Monoclinic CuTiS3 from first principles

CuTiS3 was built from CuGeS3 (P21/m) by replacing Ge by Ti.

How was it computed?
The geometry is from r2SCAN+rVV10 (VASP, 500 eV cutoff) under symmetry constraints. Single-point runs followed with the hybrid HSE06 (VASP).

Computing times, on virtual CPUs of a shared Intel Xeon server
Method | k-points | One run
r2SCAN+rVV10 (VASP) | 5×9×3 | not given
MS0 (VASP) | 5×9×3 | not given
HSE06 (VASP) | 6×10×4 | not given
PBEsol+DMFT (w2dynamics) | 10×6×4 | 22 min on 8 CPUs
One run is the wall time to compute the 10-atom cell from scratch, at fixed geometry with those k-points, plus any analysis of its bands, orbitals and charges, which differs between methods. HSE06 (VASP) takes its exact exchange from every second k-point along each axis. DMFT's k-points and times are for primitive cells, which can have fewer atoms, and one run covers its bands and all the iterations of its loop.

The cell's proportions changed by 23% as it relaxed. The formation energy's elemental references include the S8 molecule. HSE06 tends to make a metal's bands too wide and its moments too large, so a GGA is often nearer to measurement. The density of states is a broadened average over interpolated bands, and can be 20% or more from the value at the Fermi level itself.

Where are the atoms?
The crystal is monoclinic (P21/m). Its primitive cell in extended XYZ format, in Å:
10
Lattice="6.0194 0 0.4911 0 3.5869 0 -0.6102 0 8.6149" pbc="T T T"
S 0.137 2.69 7.275
S 5.272 0.897 1.831
S 3.223 2.69 7.77
S 2.186 0.897 1.336
S 4.156 2.69 4.553
S 1.253 0.897 4.553
Cu 0.727 2.69 1.299
Cu 4.682 0.897 7.807
Ti 2.018 2.69 5.83
Ti 3.391 0.897 3.276

What does the calculation predict?
Method | Formation energy (eV/atom) | Volume per atom (Å³) | Density of states at E_F (states/eV per atom)
r2SCAN+rVV10 | −0.885 | 18.71 | 0.34
HSE06 | n/a | n/a | 0.21

It has no band gap in r2SCAN+rVV10, and the states at the Fermi level are mainly S p, Ti d and Cu d. It has none in HSE06 either. Dynamical mean-field theory (PBEsol+DMFT in w2dynamics; U = 9.4 eV and J = 0.98 eV on Cu d; U = 3.7 eV and J = 0.57 eV on Ti d; a static U of 3 eV on S p) describes the paramagnet at 600 K. Such results depend on U and J, and some true Mott insulators stay metals. The paramagnet is a Fermi liquid. It has a mass enhancement of 1.1 and no large unscreened d moment.